Relaxed structures: AlP

In AlP, one P atom in 16 was replaced by Si, Ge or Se. All runs used one cell of 32 atoms, in which the atoms and the lattice relaxed.

Si substituting for P in AlP (F-43m), 1 in 16, relaxed in PBE (VASP):
{"group": "I-43m", "cell": {"a": 11.042}, "sites": [["Al", "8c", 0.1271, 0.1271, 0.1271], ["Al", "24g", 0.1243, 0.1243, 0.6254], ["P", "6b", 0, 0, 0.5], ["P", "24g", 0.0001, 0.2513, 0.2513], ["Si", "2a", 0, 0, 0]]}

Ge substituting for P in AlP (F-43m), 1 in 16, relaxed in PBE (VASP):
{"group": "I-43m", "cell": {"a": 11.049}, "sites": [["Al", "8c", 0.1283, 0.1283, 0.1283], ["Al", "24g", 0.1241, 0.1241, 0.6253], ["Ge", "2a", 0, 0, 0], ["P", "6b", 0, 0, 0.5], ["P", "24g", 0, 0.2515, 0.7485]]}
